Tetragonal TiTaAgCu2 from first principles

TiTaAgCu2 was derived from TiWAgCu2 (I4mm; itself made from Ti2Cu3 by substitution) by replacing W by Ta.

How was it computed?
We optimised the atoms and lattice with plane-wave r2SCAN in VASP, keeping the symmetry. For comparison we relaxed it with PBEsol (ABINIT), the machine-learned potential MACE-MPA-0 and LAK (VASP).

Computing times, on virtual CPUs of a shared AMD EPYC server
Method | k-points | One run
r2SCAN (VASP) | 13×13×13 | not given
PBEsol (ABINIT) | 13×13×13 | 14 min on 16 CPUs
LAK (VASP) | 13×13×13 | not given
MACE-MPA-0 | n/a | under 1 s on 1 CPU
One run is the wall time to compute the 5-atom cell from scratch, at fixed geometry with those k-points, plus any analysis of its bands, orbitals and charges, which differs between methods.

The density of states is a broadened average over interpolated bands, and can be 20% or more from the value at the Fermi level itself.

Where are the atoms?
{"space_group": "I4mm (No. 107)", "abc_angstrom": [2.796, 2.796, 19.145], "angles": [90, 90, 90], "sites": [["Ti", "2a", 0, 0, 0.3995], ["Cu", "2a", 0, 0, 0.806], ["Cu", "2a", 0, 0, 0.9939], ["Ag", "2a", 0, 0, 0.2086], ["Ta", "2a", 0, 0, 0.592]]}

What does the calculation predict?
Property | Method and value
Formation energy (eV/atom) | r2SCAN gives 0.115, PBEsol gives 0.080, MACE-MPA-0 gives 0.080, LAK gives 0.179
Volume per atom (Å³) | r2SCAN gives 14.97, PBEsol gives 14.65, MACE-MPA-0 gives 15.32, LAK gives 15.90
Bulk modulus (GPa) | MACE-MPA-0 gives 120
Density of states at E_F (states/eV per atom) | r2SCAN gives 0.95, PBEsol gives 0.97, LAK gives 0.99

It has no band gap in r2SCAN, and the states at the Fermi level are mainly Ti d and Ta d.

What is known of its stability?
At 0 K, MACE-MPA-0 finds no imaginary vibration in a supercell of 80 atoms. In r2SCAN it is unstable against its elements.